In3Ga4BP8 (P3m1)

This crystal was derived from In3Ga4BN8 (P3m1; itself made from InN by substitution) by replacing N by P.

We optimised the atoms and lattice with plane-wave r2SCAN in VASP, keeping the symmetry. We then ran the hybrid HSE06 (VASP) on the result. For comparison we relaxed it with PBEsol (VASP) and the machine-learned potential PET-OMAD-S.

Computing times, on virtual CPUs of a shared Intel Xeon server
Method | k-points | One run
r2SCAN (VASP) | 8×8×1 | 6.5 min on 2 CPUs
PBEsol (VASP) | 8×8×1 | 4.8 min on 1 CPU
MS-PBEl (VASP) | 8×8×1 | 9.2 min on 1 CPU
HSE06 (VASP) | 5×5×1 | 8.3 min on 16 CPUs
PET-OMAD-S | n/a | under 1 s on 1 CPU
One run is the wall time to compute the 16-atom cell from scratch, at fixed geometry with those k-points, plus any analysis of its bands, orbitals and charges, which differs between methods.

The formation energy's elemental references include orthorhombic P.

The crystal is trigonal (P3m1). Its primitive cell in POSCAR format:
In3Ga4BP8
1.0
3.8865 0 0
-1.9433 3.3658 0
0 0 25.9212
B P Ga In
1 8 4 3
Direct
0 0 0.6318
0 0 0.2104
0.6667 0.3333 0.0896
0 0 0.4856
0.6667 0.3333 0.3475
0 0 0.7083
0.6667 0.3333 0.6074
0 0 0.9679
0.6667 0.3333 0.8299
0 0 0.1199
0.6667 0.3333 0.9983
0.6667 0.3333 0.516
0.6667 0.3333 0.7395
0 0 0.3877
0.6667 0.3333 0.2503
0 0 0.8698

In has 4 P at 2.47 to 2.54 Å; Ga has 4 P at 2.34 to 2.38 Å; B has 4 P at 1.98 to 2.33 Å.

Band gap (eV): r2SCAN gives 0.00, HSE06 gives 0.42, PBEsol gives 0.00
Formation energy (eV/atom): r2SCAN gives −0.275, PBEsol gives −0.159, PET-OMAD-S gives −0.166
Volume per atom (Å³): r2SCAN gives 21.19, PBEsol gives 20.93, PET-OMAD-S gives 20.93
Bulk modulus (GPa): PET-OMAD-S gives 76

It has no band gap in r2SCAN.

At 0 K, PET-OMAD-S finds no imaginary vibration in a supercell of 64 atoms.